Relaxed structures: WMoO6

Biaxial strain was applied to a sheet of WMoO6 in its plane. Positive strain is tensile. Only the atoms relaxed in the strained cells.

A sheet of WMoO6, -1.5% biaxial strain in its plane, relaxed in PBEsol (Quantum ESPRESSO):
8
Lattice="3.7474 0 0 0 3.6508 0 0 0 19.3197" pbc="T T F"
O 0.967 1.825 6.434
W 0.941 1.825 8.131
O 2.859 1.825 8.435
O 1.037 0 8.707
O 0.998 1.825 10.649
O 2.951 0 10.909
Mo 1.192 0 11.206
O 1.117 0 12.875

A sheet of WMoO6, -0.75% biaxial strain in its plane, relaxed in PBEsol (Quantum ESPRESSO):
8
Lattice="3.7759 0 0 0 3.6786 0 0 0 19.3197" pbc="T T F"
O 0.967 1.839 6.462
W 0.929 1.839 8.159
O 2.875 1.839 8.442
O 1.045 0 8.715
O 1.012 1.839 10.639
O 2.977 0 10.902
Mo 1.219 0 11.179
O 1.128 0 12.847

A sheet of WMoO6, +0.75% biaxial strain in its plane, relaxed in PBEsol (Quantum ESPRESSO):
8
Lattice="3.833 0 0 0 3.7342 0 0 0 19.3197" pbc="T T F"
O 0.968 1.867 6.515
W 0.897 1.867 8.21
O 2.91 1.867 8.46
O 1.056 0 8.728
O 1.048 1.867 10.62
O 3.031 0 10.888
Mo 1.276 0 11.129
O 1.152 0 12.796

A sheet of WMoO6, +1.5% biaxial strain in its plane, relaxed in PBEsol (Quantum ESPRESSO):
8
Lattice="3.8616 0 0 0 3.7619 0 0 0 19.3197" pbc="T T F"
O 0.971 1.881 6.538
W 0.882 1.881 8.233
O 2.928 1.881 8.469
O 1.057 0 8.734
O 1.067 1.881 10.612
O 3.056 0 10.882
Mo 1.304 0 11.106
O 1.163 0 12.772
